Relaxed structures: Ti2GaN

In Ti2GaN, one Ga atom in 8 was replaced by Al, Ge or Sn. All runs used one cell of 32 atoms, in which the atoms and the lattice relaxed.

Ti2GaN (P63/mmc), relaxed in r2SCAN:
{"group": "P6_3/mmc", "cell": {"a": 2.994, "c": 13.285}, "sites": [["Ga", "2d", "1/3", "2/3", 0.75], ["N", "2a", 0, 0, 0], ["Ti", "4f", "1/3", "2/3", 0.0869]]}

Ti2GaN (P63/mmc), relaxed in r2SCAN+rVV10:
{"group": "P6_3/mmc", "cell": {"a": 2.987, "c": 13.253}, "sites": [["Ga", "2c", "1/3", "2/3", 0.25], ["N", "2a", 0, 0, 0], ["Ti", "4f", "1/3", "2/3", 0.5871]]}

Al substituting for Ga in Ti2GaN (P63/mmc), 1 in 8, relaxed in r2SCAN:
{"group": "P-6m2", "cell": {"a": 5.983, "c": 13.331}, "sites": [["Al", "1a", 0, 0, 0], ["Ga", "1f", "2/3", "1/3", 0.5], ["Ga", "3j", 0.0018, 0.5009, 0], ["Ga", "3k", 0.1667, 0.3334, 0.5], ["N", "2h", "1/3", "2/3", 0.251], ["N", "6n", 0.3336, 0.1668, 0.2508], ["Ti", "2g", 0, 0, 0.3376], ["Ti", "2i", "2/3", "1/3", 0.1632], ["Ti", "6n", 0.1667, 0.3334, 0.1643], ["Ti", "6n", 0.5001, 0.0003, 0.3374]]}

Al substituting for Ga in Ti2GaN (P63/mmc), 1 in 8, relaxed in PBEsol:
{"group": "P-6m2", "cell": {"a": 5.947, "c": 13.255}, "sites": [["Al", "1a", 0, 0, 0], ["Ga", "1f", "2/3", "1/3", 0.5], ["Ga", "3j", 0.0019, 0.501, 0], ["Ga", "3k", 0.1666, 0.3333, 0.5], ["N", "2h", "1/3", "2/3", 0.251], ["N", "6n", 0.3336, 0.1668, 0.2508], ["Ti", "2g", 0, 0, 0.3371], ["Ti", "2i", "2/3", "1/3", 0.1637], ["Ti", "6n", 0.1668, 0.3336, 0.1648], ["Ti", "6n", 0.5001, 0.0003, 0.337]]}

Al substituting for Ga in Ti2GaN (P63/mmc), 1 in 8, relaxed in r2SCAN+rVV10:
{"group": "P-6m2", "cell": {"a": 5.968, "c": 13.302}, "sites": [["Al", "1a", 0, 0, 0], ["Ga", "1f", "2/3", "1/3", 0.5], ["Ga", "3j", 0.0018, 0.5009, 0], ["Ga", "3k", 0.1667, 0.3334, 0.5], ["N", "2h", "1/3", "2/3", 0.2511], ["N", "6n", 0.3336, 0.1668, 0.2508], ["Ti", "2g", 0, 0, 0.3379], ["Ti", "2i", "2/3", "1/3", 0.1629], ["Ti", "6n", 0.1667, 0.3335, 0.1642], ["Ti", "6n", 0.5001, 0.0003, 0.3376]]}

Al substituting for Ga in Ti2GaN (P63/mmc), 1 in 8, relaxed in HSE06:
{"group": "P-6m2", "cell": {"a": 5.949, "c": 13.336}, "sites": [["Al", "1a", 0, 0, 0], ["Ga", "1f", "2/3", "1/3", 0.5], ["Ga", "3j", 0.0015, 0.5008, 0], ["Ga", "3k", 0.1667, 0.3334, 0.5], ["N", "2h", "1/3", "2/3", 0.2509], ["N", "6n", 0.3335, 0.1668, 0.2507], ["Ti", "2g", 0, 0, 0.337], ["Ti", "2i", "2/3", "1/3", 0.1637], ["Ti", "6n", 0.1667, 0.3334, 0.1647], ["Ti", "6n", 0.5001, 0.0002, 0.3367]]}

Ge substituting for Ga in Ti2GaN (P63/mmc), 1 in 8, relaxed in r2SCAN:
{"group": "P-6m2", "cell": {"a": 5.989, "c": 13.246}, "sites": [["Ga", "1f", "2/3", "1/3", 0.5], ["Ga", "3j", 0.5023, 0.0046, 0], ["Ga", "3k", 0.167, 0.334, 0.5], ["Ge", "1a", 0, 0, 0], ["N", "2h", "1/3", "2/3", 0.2494], ["N", "6n", 0.3325, 0.1663, 0.2497], ["Ti", "2g", 0, 0, 0.3367], ["Ti", "2i", "2/3", "1/3", 0.1632], ["Ti", "6n", 0.0004, 0.5002, 0.3365], ["Ti", "6n", 0.1666, 0.3332, 0.1614]]}

Ge substituting for Ga in Ti2GaN (P63/mmc), 1 in 8, relaxed in PBEsol:
{"group": "P-6m2", "cell": {"a": 5.949, "c": 13.182}, "sites": [["Ga", "1f", "2/3", "1/3", 0.5], ["Ga", "3j", 0.502, 0.0039, 0], ["Ga", "3k", 0.1669, 0.3339, 0.5], ["Ge", "1a", 0, 0, 0], ["N", "2h", "1/3", "2/3", 0.2494], ["N", "6n", 0.3326, 0.1663, 0.2498], ["Ti", "2g", 0, 0, 0.3363], ["Ti", "2i", "2/3", "1/3", 0.1636], ["Ti", "6n", 0.0003, 0.5002, 0.3361], ["Ti", "6n", 0.1665, 0.3331, 0.162]]}

Ge substituting for Ga in Ti2GaN (P63/mmc), 1 in 8, relaxed in r2SCAN+rVV10:
{"group": "P-6m2", "cell": {"a": 5.974, "c": 13.216}, "sites": [["Ga", "1f", "2/3", "1/3", 0.5], ["Ga", "3j", 0.5023, 0.0045, 0], ["Ga", "3k", 0.167, 0.334, 0.5], ["Ge", "1a", 0, 0, 0], ["N", "2h", "1/3", "2/3", 0.2494], ["N", "6n", 0.3325, 0.1663, 0.2498], ["Ti", "2g", 0, 0, 0.337], ["Ti", "2i", "2/3", "1/3", 0.163], ["Ti", "6n", 0.0004, 0.5002, 0.3368], ["Ti", "6n", 0.1666, 0.3332, 0.1612]]}

Ge substituting for Ga in Ti2GaN (P63/mmc), 1 in 8, relaxed in HSE06:
{"group": "P-6m2", "cell": {"a": 5.952, "c": 13.265}, "sites": [["Ga", "1f", "2/3", "1/3", 0.5], ["Ga", "3j", 0.5021, 0.0043, 0], ["Ga", "3k", 0.1669, 0.3339, 0.5], ["Ge", "1a", 0, 0, 0], ["N", "2h", "1/3", "2/3", 0.2495], ["N", "6n", 0.3325, 0.1662, 0.2498], ["Ti", "2g", 0, 0, 0.3361], ["Ti", "2i", "2/3", "1/3", 0.1638], ["Ti", "6n", 0.0004, 0.5002, 0.3359], ["Ti", "6n", 0.1665, 0.333, 0.1621]]}

Sn substituting for Ga in Ti2GaN (P63/mmc), 1 in 8, relaxed in r2SCAN:
{"group": "P-6m2", "cell": {"a": 6.003, "c": 13.383}, "sites": [["Ga", "1f", "2/3", "1/3", 0.5], ["Ga", "3j", 0.0015, 0.5008, 0], ["Ga", "3k", 0.1664, 0.3329, 0.5], ["N", "2h", "1/3", "2/3", 0.2533], ["N", "6n", 0.3336, 0.1668, 0.2522], ["Sn", "1a", 0, 0, 0], ["Ti", "2g", 0, 0, 0.3382], ["Ti", "2i", "2/3", "1/3", 0.1643], ["Ti", "6n", 0.1682, 0.3365, 0.1664], ["Ti", "6n", 0.5004, 0.0007, 0.3383]]}

Sn substituting for Ga in Ti2GaN (P63/mmc), 1 in 8, relaxed in PBEsol:
{"group": "P-6m2", "cell": {"a": 5.965, "c": 13.31}, "sites": [["Ga", "1f", "2/3", "1/3", 0.5], ["Ga", "3j", 0.0011, 0.5006, 0], ["Ga", "3k", 0.1665, 0.3329, 0.5], ["N", "2h", "1/3", "2/3", 0.2532], ["N", "6n", 0.3336, 0.1668, 0.2521], ["Sn", "1a", 0, 0, 0], ["Ti", "2g", 0, 0, 0.3377], ["Ti", "2i", "2/3", "1/3", 0.1649], ["Ti", "6n", 0.1681, 0.3363, 0.1667], ["Ti", "6n", 0.5003, 0.0007, 0.3378]]}

Sn substituting for Ga in Ti2GaN (P63/mmc), 1 in 8, relaxed in r2SCAN+rVV10:
{"group": "P-6m2", "cell": {"a": 5.988, "c": 13.352}, "sites": [["Ga", "1f", "2/3", "1/3", 0.5], ["Ga", "3j", 0.0016, 0.5008, 0], ["Ga", "3k", 0.1664, 0.3329, 0.5], ["N", "2h", "1/3", "2/3", 0.2533], ["N", "6n", 0.3336, 0.1668, 0.2522], ["Sn", "1a", 0, 0, 0], ["Ti", "2g", 0, 0, 0.3384], ["Ti", "2i", "2/3", "1/3", 0.1641], ["Ti", "6n", 0.1682, 0.3364, 0.1661], ["Ti", "6n", 0.5003, 0.0007, 0.3385]]}

Sn substituting for Ga in Ti2GaN (P63/mmc), 1 in 8, relaxed in HSE06:
{"group": "P-6m2", "cell": {"a": 5.966, "c": 13.396}, "sites": [["Ga", "1f", "2/3", "1/3", 0.5], ["Ga", "3j", 0.0006, 0.5003, 0], ["Ga", "3k", 0.1665, 0.3331, 0.5], ["N", "2h", "1/3", "2/3", 0.2531], ["N", "6n", 0.3335, 0.1667, 0.2522], ["Sn", "1a", 0, 0, 0], ["Ti", "2g", 0, 0, 0.3375], ["Ti", "2i", "2/3", "1/3", 0.165], ["Ti", "6n", 0.1681, 0.3362, 0.1667], ["Ti", "6n", 0.5003, 0.0006, 0.3376]]}
